Relaxed structures: Ta2NiS4

Sheets with different numbers of (0001) layers were taken from layered Ta2NiS4, stacked as in the bulk. Indices refer to the conventional cell of the ordered crystal (P-3m1). Each sheet stands free in vacuum, and its atoms and in-plane lattice relaxed.

Ta2NiS4 (P-3m1), spin-polarized, relaxed in rVV10 (VASP):
{"group": "P-3m1", "cell": {"a": 3.39, "c": 12.048}, "sites": [["Ni", "1a", 0, 0, 0], ["S", "2d", "1/3", "2/3", 0.1171], ["S", "2d", "1/3", "2/3", 0.3786], ["Ta", "2c", 0, 0, 0.2491]]}

Ta2NiS4 (P-3m1), spin-polarized, relaxed in LDA (our DFT code) (doubtful):
{"group": "P-3m1", "cell": {"a": 3.295, "c": 11.597}, "sites": [["Ni", "1a", 0, 0, 0], ["S", "2d", "1/3", "2/3", 0.1137], ["S", "2d", "1/3", "2/3", 0.3797], ["Ta", "2c", 0, 0, 0.2464]]}

Ta2NiS4 (P-3m1), spin-polarized, relaxed in r2SCAN+rVV10 (our DFT code) (doubtful):
{"group": "P-3m1", "cell": {"a": 3.339, "c": 11.994}, "sites": [["Ni", "1a", 0, 0, 0], ["S", "2d", "1/3", "2/3", 0.1161], ["S", "2d", "1/3", "2/3", 0.3761], ["Ta", "2c", 0, 0, 0.2486]]}

A sheet of Ta2NiS4 (P-3m1), 1 layer, spin-polarized, relaxed in rVV10 (VASP):
7
Lattice="3.389 0 0 -1.6945 2.935 0 0 0 22.1069" pbc="T T F"
S 0 1.957 6.493
Ta 0 0 8.057
S 0 1.957 9.642
Ni 0 0 11.053
S 1.695 0.978 12.465
Ta 0 0 14.05
S 1.695 0.978 15.614

A sheet of Ta2NiS4 (P-3m1), 1 layer, spin-polarized, relaxed in LDA (our DFT code):
7
Lattice="3.2959 0 0 -1.6479 2.8543 0 0 0 22.1069" pbc="T T F"
S 0 1.903 6.656
Ta 0 0 8.203
S 0 1.903 9.735
Ni 0 0 11.053
S 1.648 0.951 12.372
Ta 0 0 13.904
S 1.648 0.951 15.451

A sheet of Ta2NiS4 (P-3m1), 1 layer, spin-polarized, relaxed in r2SCAN+rVV10 (our DFT code) (doubtful):
7
Lattice="3.339 0 0 -1.6695 2.8917 0 0 0 22.1069" pbc="T T F"
S 0 1.928 6.545
Ta 0 0 8.079
S 0 1.928 9.662
Ni 0 0 11.053
S 1.67 0.964 12.445
Ta 0 0 14.028
S 1.67 0.964 15.562

A sheet of Ta2NiS4 (P-3m1), 2 layers, spin-polarized, relaxed in rVV10 (VASP):
14
Lattice="3.3891 0 0 -1.6946 2.9351 0 0 0 34.1447" pbc="T T F"
S 0 1.957 6.48
Ta 0 0 8.045
S 0 1.957 9.629
Ni 0 0 11.037
S 1.695 0.978 12.454
Ta 0 0 14.043
S 1.695 0.978 15.604
S 0 1.957 18.541
Ta 0 0 20.102
S 0 1.957 21.691
Ni 0 0 23.108
S 1.695 0.978 24.515
Ta 0 0 26.1
S 1.695 0.978 27.664

A sheet of Ta2NiS4 (P-3m1), 2 layers, spin-polarized, relaxed in LDA (our DFT code) (doubtful):
14
Lattice="3.2957 0 0 -1.6478 2.8541 0 0 0 34.1447" pbc="T T F"
S 0 1.903 6.875
Ta 0 0 8.423
S 0 1.903 9.954
Ni 0 0 11.269
S 1.648 0.951 12.592
Ta 0 0 14.13
S 1.648 0.951 15.674
S 0 1.903 18.47
Ta 0 0 20.015
S 0 1.903 21.553
Ni 0 0 22.876
S 1.648 0.951 24.19
Ta 0 0 25.722
S 1.648 0.951 27.27

A sheet of Ta2NiS4 (P-3m1), 2 layers, spin-polarized, relaxed in r2SCAN+rVV10 (our DFT code) (doubtful):
14
Lattice="3.3386 0 0 -1.6693 2.8913 0 0 0 34.1447" pbc="T T F"
S 0 1.928 6.566
Ta 0 0 8.101
S 0 1.928 9.684
Ni 0 0 11.074
S 1.669 0.964 12.467
Ta 0 0 14.055
S 1.669 0.964 15.586
S 0 1.928 18.559
Ta 0 0 20.089
S 0 1.928 21.677
Ni 0 0 23.071
S 1.669 0.964 24.46
Ta 0 0 26.044
S 1.669 0.964 27.578
